Crystal record: Li4Fe2O5 (C2/c)

The starting structure is that of Na4B2O5 (C2/c), with B replaced by Fe, and Na replaced by Li.

VASP relaxed the atoms and the lattice in PBE+U, with PBE PAW potentials (Li_sv, O, Fe_pv), a 520 eV cutoff, Gaussian smearing of 0.05 eV, U = 5.3 eV on Fe d and 3×3×4 k-points along the computed cell's own vectors. r2SCAN was run once at that geometry, with no U, from the same starting spins. The spins are collinear and spin–orbit coupling is left out, so no moment has an orbital part. An atom's moment is the part within a sphere round it, so the atoms' moments needn't add up to the cell's. In a test, such moments on V to Ni lay typically 0.2 to 0.4 μB from measured ordered moments. In a test, a search of spin orders like the one below ended with antiparallel spins for three in four known antiferromagnets, and with parallel ones for seven in eight ferromagnets.

Computing times, on virtual CPUs of a shared Intel Xeon server
Method | k-points | Work | Runs | Total CPU time
PBE+U (VASP) | 3×3×4 | 1 cell of 22 atoms, relaxed | 6 | 70 min
r2SCAN (VASP) | 3×3×4 | 1 cell of 22 atoms, fixed geometry | 1 | 34 min
A total includes any relaxation, mostly from another method's geometry, and further runs for band edges, spin states, other properties or references, whose cells and meshes can differ.

The atoms moved far, or the cell changed much in shape, as it relaxed. So its bonds may not be those of the starting structure. The PBE+U formation energy is against the pure elements, each relaxed by the same method but with no U on Fe. It includes the fitted corrections of Wang et al. (2021) that the Materials Project uses: −0.687 eV for each O and −2.256 eV for each Fe. In a test on known compounds, such values lay typically 0.05 eV per atom from measured enthalpies, and over 0.18 in one case of ten. It doesn't show whether the crystal is stable against other compounds.

Net spin moment of the 22-atom cell: PBE+U gives 0.00 μB, r2SCAN gives 0.00 μB
Formation energy: PBE+U gives −1.837 eV/atom
Volume: PBE+U gives 13.97 Å³ per atom

In PBE+U the state given has antiparallel spins that cancel, and a gap at the computed k-points. Its spins started with sizes of 5 μB on Fe. The crystal was first relaxed from a start with parallel spins, and two other patterns of signs were then tried at that geometry. The lower lay 66 meV per atom of Fe below the first state, so it was relaxed in its turn and is the one given. The first had parallel spins, with a net moment of 20.00 μB for this cell. An order that wasn't tried may lie lower. The relaxation kept the symmetry of the atoms and their starting spins. Any distortions of under 0.02 Å were then averaged out.

The crystal is monoclinic (C2/c). Its 22-atom cell in POSCAR format:
Li4Fe2O5
1.0
5.584 -5.0933 0.0782
5.584 5.0933 0.0782
-2.1986 0 5.3709
Li O Fe
8 10 4
Direct
0.4119 0.7892 0.7071
0.2108 0.5881 0.7929
0.5881 0.2108 0.2929
0.7892 0.4119 0.2071
0.7453 0.5967 0.5994
0.4033 0.2547 0.9006
0.2547 0.4033 0.4006
0.5967 0.7453 0.0994
0.0022 0.9978 0.25
0.9978 0.0022 0.75
0.209 0.6594 0.4871
0.3406 0.791 0.0129
0.6678 0.7893 0.8253
0.2107 0.3322 0.6747
0.3322 0.2107 0.1747
0.7893 0.6678 0.3253
0.6594 0.209 0.9871
0.791 0.3406 0.5129
0.7973 0.0005 0.924
0.9995 0.2027 0.576
0.2027 0.9995 0.076
0.0005 0.7973 0.424

Spin moments in μB, in the same order of atoms:
PBE+U: 0.00 0.00 0.00 0.00 0.00 0.00 0.00 0.00 0.00 0.00 −0.22 0.22 0.20 −0.20 0.20 −0.20 0.22 −0.22 4.15 −4.15 4.15 −4.15
r2SCAN: 0.00 0.00 0.00 0.00 0.00 0.00 0.00 0.00 0.00 0.00 −0.28 0.28 0.26 −0.26 0.26 −0.26 0.28 −0.28 3.93 −3.93 3.93 −3.93